Trigonal MoTi3S4Se4 from first principles

This crystal was derived from MoSn3S4Se4 (P3m1; itself made from SnS2 by substitution) by replacing Sn by Ti.

Method
Structure relaxed by rev-vdW-DF2 in the program VASP. Also run on that structure: SCAN+rVV10 (VASP). Relaxed separately: r2SCAN+rVV10 (VASP).

Computing times, on virtual CPUs of a shared Intel Xeon server
Method | k-points | One run
rev-vdW-DF2 (VASP) | 11×11×2 | 3.3 min on 16 CPUs
r2SCAN+rVV10 (VASP) | 11×11×2 | 4.2 min on 16 CPUs
SCAN+rVV10 (VASP) | 11×11×2 | 6.6 min on 4 CPUs
HSE06 (VASP) | 6×6×1 | 9 min on 16 CPUs
One run is the wall time to compute the 12-atom cell from scratch, at fixed geometry with those k-points, plus any analysis of its bands, orbitals and charges, which differs between methods.

A machine-learned potential finds that this structure, once disturbed, distorts and gains at least 31 meV per atom. The formation energy's elemental references include the S8 molecule. SCAN+rVV10 is the meta-GGA SCAN with nonlocal correlation for dispersion forces. The density of states is a broadened average over interpolated bands, and can be 20% or more from the value at the Fermi level itself.

Structure
Trigonal, P3m1 (No. 156), with a = 3.399 Å, c = 24.165 Å
S 1b (1/3, 2/3, 0.2562), 1c (2/3, 1/3, 0.6246), 1b (1/3, 2/3, 0.5026), 1b (1/3, 2/3, 0.7445)
Se 1a (0, 0, 0.3813), 1c (2/3, 1/3, 0.1306), 1b (1/3, 2/3, 0.9978), 1a (0, 0, 0.8695)
Mo 1a (0, 0, 0.5636)
Ti 1c (2/3, 1/3, 0.3134), 1a (0, 0, 0.0643), 1c (2/3, 1/3, 0.8017)

Properties
Property | Method and value
Formation energy (eV/atom) | rev-vdW-DF2 gives −1.107, r2SCAN+rVV10 gives −1.211
Volume per atom (Å³) | rev-vdW-DF2 gives 20.15, r2SCAN+rVV10 gives 20.60
Density of states within 0.4 eV of E_F (states/eV per atom) | rev-vdW-DF2 gives 0.42, r2SCAN+rVV10 gives 0.36, SCAN+rVV10 gives 0.37

It has no band gap in rev-vdW-DF2, and the states at the Fermi level are mainly Ti d and Mo d.